Computed properties of Mg3HfZr2Ir3Al3 (Imm2)

This crystal was derived from MgZrIrAl (F-43m) by replacing 33.3% of the Zr by Hf in an ordered pattern.

HSE06: hybrid DFT (our DFT code), gave the structure
G0W0@HSE06: many-body GW (VASP), at the HSE06 geometry
r2SCAN: meta-GGA DFT (our DFT code), relaxed for itself

Computing times, on virtual CPUs of a shared AMD EPYC server
Method | k-points | One run
HSE06 (our DFT code) | 4×4×4 | 87 s on 2 CPUs
r2SCAN (our DFT code) | 6×6×6 | 2 min on 1 CPU
r2SCAN+D3(BJ)-ATM (our DFT code) | 6×6×6 | 71 s on 1 CPU
PBE0 (our DFT code) | 4×4×4 | 1.9 min on 2 CPUs
G0W0@HSE06 (VASP) | 2×2×2 | not given
evGW0@r2SCAN (VASP) | 2×2×2 | not given
One run is the wall time to compute the 12-atom cell from scratch, at fixed geometry with those k-points, plus any analysis of its bands, orbitals and charges, which differs between methods. Semilocal runs correct the energies, forces and stresses of HSE06 (our DFT code) and PBE0 (our DFT code) for a coarse k-mesh, and a single run's time leaves them out.

The G0W0@HSE06 gap is rough, as its basis and k-mesh aren't fully converged. Spin-orbit coupling is left out of the properties listed below, though the crystal holds Ir. The HSE06 k-mesh is coarse, which can put its gap about 0.05 eV off.

The crystal is orthorhombic, Imm2 (No. 44), with a = 4.523 Å, b = 13.569 Å, c = 6.397 Å. Its sites are Mg 2a (0, 0, 0.999), 4d (0, 0.3331, 0.000); Al 4d (0, 0.1660, 0.250), 2b (0, 1/2, 0.250); Hf 2b (1/2, 0, 0.250); Zr 4d (0, 0.1667, 0.750); Ir 4d (0, 0.3340, 0.501), 2a (0, 0, 0.498).

Method | Band gap (eV) | Formation energy (eV/atom) | Volume per atom (Å³)
HSE06 | 1.48 | −0.776 | 16.36
G0W0@HSE06 | 1.62 | n/a | n/a
r2SCAN | 1.17 | −0.723 | 16.47

In HSE06 the gap is indirect. The self-consistent evGW0@r2SCAN in the program VASP gives a band gap of 1.56 eV. PBE0 typically makes a semiconductor's gap 0.5 eV too wide. The hybrid PBE0 in our DFT code disagrees on the band gap, giving 2.14 eV.

At 0 K, HSE06 finds no imaginary vibration at the zone centre.